Relaxed structures: Al2PAs

The outermost plane of As on both faces of a (110) film of Al2PAs was replaced by N or Sb. The film has 16 atoms in its cell. They relaxed, at the in-plane lattice that an earlier step gave it.

A (110) film of Al2PAs, about 8 Å thick, relaxed in PBEsol (our DFT code):
16
Lattice="6.8204 0 0 -2.2688 6.432 0 0 0 19.0016" pbc="T T F"
As 5.653 3.227 6.294
P 3.422 0 6.351
Al 0.92 4.22 7.025
Al 5.431 0.936 7.082
Al 2.365 0.686 8.34
Al 4.715 3.96 8.442
As 2.396 3.131 8.59
P -2.152 6.351 8.561
P -1.018 3.135 10.44
As 1.262 6.347 10.411
Al 5.849 0.744 10.56
Al 1.231 3.902 10.662
Al 4.297 4.152 11.92
Al 2.054 1.004 11.976
As 6.787 0.011 12.707
P 2.288 3.216 12.65

A (110) film of Al2PAs, about 8 Å thick, relaxed in r2SCAN (VASP):
16
Lattice="6.8204 0 0 -2.2688 6.432 0 0 0 19.0016" pbc="T T F"
As 5.659 3.223 6.304
P 1.159 6.429 6.376
Al 5.448 0.926 7.043
Al 0.931 4.211 6.986
Al 2.359 0.693 8.351
Al 4.703 3.965 8.443
As 2.385 3.139 8.571
P -2.161 6.357 8.552
P -1.027 3.141 10.449
As 1.251 6.355 10.43
Al 5.837 0.749 10.559
Al 1.224 3.909 10.651
Al 2.065 0.995 12.016
Al 4.314 4.142 11.959
P 2.294 3.213 12.625
As 6.793 0.007 12.697

A (110) film of Al2PAs, about 8 Å thick, with N for the outermost As, relaxed in PBEsol (our DFT code):
16
Lattice="6.8204 0 0 -2.2688 6.432 0 0 0 19.4135" pbc="T T F"
P 1.148 6.424 6.679
Al 0.64 4.089 7.334
Al 5.456 1.255 7.393
N -0.932 3.078 7.374
Al 2.361 0.688 8.633
Al 4.756 3.92 8.605
As 2.405 3.132 8.682
P -2.171 6.358 8.692
P -1.037 3.142 10.722
As 1.271 6.348 10.732
Al 5.89 0.704 10.808
Al 1.227 3.904 10.78
Al 4.321 4.471 12.021
N -2.067 6.294 12.039
Al 1.774 0.873 12.08
P 2.282 3.208 12.735

A (110) film of Al2PAs, about 8 Å thick, with N for the outermost As, relaxed in r2SCAN (VASP):
16
Lattice="6.8204 0 0 -2.2688 6.432 0 0 0 19.4135" pbc="T T F"
P 1.159 6.416 6.692
Al 0.642 4.079 7.314
Al 5.472 1.252 7.37
N -0.933 3.077 7.376
Al 2.353 0.698 8.622
Al 4.75 3.92 8.596
As 2.395 3.139 8.681
P -2.175 6.363 8.687
P -1.041 3.147 10.727
As 1.26 6.355 10.733
Al 5.884 0.704 10.818
Al 1.219 3.914 10.792
Al 4.337 4.468 12.044
N -2.067 6.293 12.038
Al 1.776 0.863 12.099
P 2.293 3.2 12.721

A (110) film of Al2PAs, about 8 Å thick, with Sb for the outermost As, relaxed in PBEsol (our DFT code):
16
Lattice="6.8204 0 0 -2.2688 6.432 0 0 0 19.4135" pbc="T T F"
Sb 5.603 3.254 6.217
P 3.415 0.011 6.55
Al 0.983 4.239 7.196
Al 5.436 0.869 7.272
Al 2.366 0.685 8.543
Al 4.705 3.97 8.636
As 2.392 3.131 8.808
P -2.15 6.353 8.8
P -1.016 3.137 10.613
As 1.258 6.347 10.606
Al 5.839 0.754 10.778
Al 1.232 3.901 10.871
Al 4.302 4.085 12.142
Al 2.117 1.023 12.218
P 2.281 3.227 12.863
Sb 6.738 0.038 13.196

A (110) film of Al2PAs, about 8 Å thick, with Sb for the outermost As, relaxed in r2SCAN (VASP):
16
Lattice="6.8204 0 0 -2.2688 6.432 0 0 0 19.4135" pbc="T T F"
Sb 5.605 3.254 6.206
P 3.42 0.008 6.58
Al 5.455 0.856 7.229
Al 0.999 4.229 7.151
Al 2.36 0.691 8.558
Al 4.691 3.976 8.638
As 2.381 3.138 8.786
P -2.16 6.36 8.791
P -1.025 3.144 10.622
As 1.247 6.354 10.628
Al 5.826 0.76 10.776
Al 1.226 3.907 10.855
Al 4.321 4.072 12.185
Al 2.133 1.013 12.263
P 2.285 3.224 12.834
Sb 6.739 0.038 13.208
